Relaxed structures: MnCoGe

Shear strain was applied to MnCoGe between [100] and [001]. The strain is the decrease of the right angle between them, in hundredths of a radian. Only the atoms relaxed in the strained cells.

MnCoGe (Pnma), spin-polarized, relaxed in PBEsol (Quantum ESPRESSO):
{"group": "Pnma", "cell": {"a": 5.696, "b": 3.726, "c": 6.987}, "sites": [["Co", "4c", 0.1586, 0.25, 0.441], ["Ge", "4c", 0.2441, 0.75, 0.6208], ["Mn", "4c", 0.0331, 0.25, 0.8085]]}

MnCoGe (Pnma), +1.12% shear strain between [100] and [001], spin-polarized, relaxed in PBEsol (Quantum ESPRESSO):
{"group": "P2_1/m", "cell": {"a": 5.697, "b": 3.725, "c": 6.988, "beta": 90.64}, "sites": [["Co", "2e", 0.1583, 0.75, 0.5584], ["Co", "2e", 0.3413, 0.25, 0.0598], ["Ge", "2e", 0.244, 0.25, 0.3792], ["Ge", "2e", 0.2556, 0.75, 0.8792], ["Mn", "2e", 0.0334, 0.75, 0.1901], ["Mn", "2e", 0.467, 0.25, 0.6929]]}

MnCoGe (Pnma), +2.25% shear strain between [100] and [001], spin-polarized, relaxed in PBEsol (Quantum ESPRESSO):
{"group": "P2_1/m", "cell": {"a": 5.697, "b": 3.725, "c": 6.988, "beta": 91.29}, "sites": [["Co", "2e", 0.158, 0.75, 0.5579], ["Co", "2e", 0.3412, 0.25, 0.0606], ["Ge", "2e", 0.244, 0.25, 0.3794], ["Ge", "2e", 0.2554, 0.75, 0.8793], ["Mn", "2e", 0.0338, 0.75, 0.1889], ["Mn", "2e", 0.4671, 0.25, 0.6945]]}

MnCoGe (Pnma), +3.38% shear strain between [100] and [001], spin-polarized, relaxed in PBEsol (Quantum ESPRESSO):
{"group": "P2_1/m", "cell": {"a": 5.698, "b": 3.725, "c": 6.988, "beta": 91.94}, "sites": [["Co", "2e", 0.1578, 0.75, 0.5573], ["Co", "2e", 0.341, 0.25, 0.0614], ["Ge", "2e", 0.244, 0.25, 0.3795], ["Ge", "2e", 0.255, 0.75, 0.8794], ["Mn", "2e", 0.0342, 0.75, 0.1877], ["Mn", "2e", 0.4672, 0.25, 0.696]]}
